RuInSe4 (P21/c)

This crystal was derived from RuInO4 (P21/c) by replacing O by Se.

How was it computed?
Structure relaxed by r2SCAN in the program VASP. Relaxed separately: PBEsol (Quantum ESPRESSO) and the machine-learned potential MACE-MPA-0.

Computing times, on virtual CPUs of a shared Intel Xeon server
Method | k-points | One run
r2SCAN (VASP) | 5×5×5 | not given
r2SCAN (GPAW) | 5×5×5 | 9 min on 8 CPUs
PBEsol (Quantum ESPRESSO) | 5×5×5 | not given
HSE06 (VASP) | 3×3×3 | not given
MACE-MPA-0 | n/a | under 1 s on 1 CPU
One run is the wall time to compute the 12-atom cell from scratch, at fixed geometry with those k-points, plus any analysis of its bands, orbitals and charges, which differs between methods.

The density of states is a broadened average over interpolated bands, and can be 20% or more from the value at the Fermi level itself.

Where are the atoms?
data_RuInSe4
_symmetry_space_group_name_H-M 'P21/c'
_symmetry_Int_Tables_number 14
_cell_length_a 7.113
_cell_length_b 6.206
_cell_length_c 6.249
_cell_angle_alpha 90
_cell_angle_beta 106.63
_cell_angle_gamma 90
loop_
_atom_site_label
_atom_site_fract_x
_atom_site_fract_y
_atom_site_fract_z
Se1 0.1539 0.1035 0.4215
Se2 0.5823 0.3725 0.3964
Ru1 0.5 0 0.5
In1 0 0 0

What does the calculation predict?
Method | Formation energy (eV/atom) | Volume per atom (Å³) | Bulk modulus (GPa) | Density of states within 0.4 eV of E_F (states/eV per atom)
r2SCAN | −0.382 | 22.03 | n/a | 0.40
PBEsol | −0.318 | 21.39 | n/a | 0.42
MACE-MPA-0 | −0.269 | 22.23 | 77 | n/a

It has no band gap in r2SCAN, and the states at the Fermi level are mainly Se p and Ru d.

What is known of its stability?
At 0 K, MACE-MPA-0 finds no imaginary vibration at the zone centre.